Relaxed structures: In6NP5

One point defect at a time was put into In6NP5: P vacancy (site 1 of 3); In-on-P antisite (site 3 of 3); In vacancy (next to 1 N). The perfect cell has 24 atoms. Its lattice was held, and the atoms relaxed.

In6NP5 (P2), relaxed in PBE (VASP):
{"group": "P2", "cell": {"a": 5.812, "b": 5.816, "c": 9.143, "beta": 108.53}, "sites": [["In", "1b", 0, 0.7624, 0.5], ["In", "1d", 0.5, 0.2373, 0.5], ["In", "2e", 0.1539, 0.2766, 0.8517], ["In", "2e", 0.3021, 0.7235, 0.1483], ["N", "1a", 0, 0.5, 0], ["P", "1c", 0.5, 0, 0], ["P", "2e", 0.1595, 0, 0.3194], ["P", "2e", 0.3358, 0.5, 0.6713]]}

A neutral P vacancy (site 1 of 3) in In6NP5 (P2), 24-atom cell, relaxed in PBE (VASP):
23
Lattice="5.8124 0 5.8157 -5.8124 0 5.8157 2.9062 -8.6684 0" pbc="T T T"
In 1.362 -4.293 1.535
N 2.882 -8.665 2.877
P -0.055 -5.881 2.975
In 1.286 -1.35 4.09
In 4.408 -4.183 4.221
In 1.597 -7.412 4.265
In -1.511 -4.35 4.471
P 3 -5.811 5.688
P 2.876 -0.052 5.73
P -0.016 -2.781 5.813
P 5.826 -2.749 5.82
P -2.973 -5.845 5.92
P -2.857 -0.072 5.917
In 1.505 -4.344 7.13
In -1.572 -7.378 7.42
In 4.21 -7.394 7.352
In 4.457 -1.274 7.399
In -1.321 -1.405 7.63
P 0.052 -5.81 8.668
P 2.908 -2.853 8.712
N 2.936 -8.652 8.758
In 1.588 -7.357 10.048
In 1.377 -1.262 10.046

A neutral In-on-P antisite (site 3 of 3) in In6NP5 (P2), 24-atom cell, spin-polarized, relaxed in PBE (VASP):
24
Lattice="5.8124 0 5.8157 -5.8124 0 5.8157 2.9062 -8.6684 0" pbc="T T T"
In 1.475 -4.274 1.371
In 4.107 -7.403 1.741
P 0.007 -5.767 2.88
P 2.934 -2.842 2.931
N -0.022 -0.106 2.915
In 1.627 -7.412 4.04
In 1.333 -1.321 4.243
In -1.453 -4.334 4.455
In 4.359 -4.334 4.461
P 2.86 -5.939 5.766
P 5.858 -2.729 5.766
P 2.906 0 5.823
P -2.902 -5.886 5.852
P -0.004 -2.783 5.852
In -2.906 0 5.868
In 1.431 -4.395 7.187
In 4.246 -7.329 7.391
In 4.473 -1.34 7.391
In -1.201 -1.266 7.556
N 2.928 -8.562 8.731
P -0.028 -5.827 8.746
P 2.899 -2.902 8.696
In 1.279 -1.257 9.856
In 1.573 -7.348 10.058

A neutral In vacancy (next to 1 N) in In6NP5 (P2), 24-atom cell, spin-polarized, relaxed in PBE (VASP):
23
Lattice="5.8124 0 5.8157 -5.8124 0 5.8157 2.9062 -8.6684 0" pbc="T T T"
In 1.442 -4.329 1.411
N 2.897 -8.634 2.932
P -0.024 -5.821 2.939
P 2.899 -2.802 2.918
In 1.569 -7.362 4.242
In 1.365 -1.19 4.235
In 4.322 -4.327 4.445
In -1.559 -4.421 4.458
P 5.942 -8.418 5.709
P -0.02 -8.65 5.844
P -3.122 -6.007 5.783
P 0.004 -2.823 5.781
P 5.795 -2.749 5.826
P 2.867 -5.873 5.873
In 1.373 -4.383 7.317
In 4.276 -7.4 7.383
In -1.618 -7.31 7.448
In -1.301 -1.301 7.39
In 4.485 -1.172 7.374
N 0.293 -0.271 8.447
P 2.95 -2.848 8.686
P -0.004 -5.9 8.906
In 1.367 -1.316 10.022
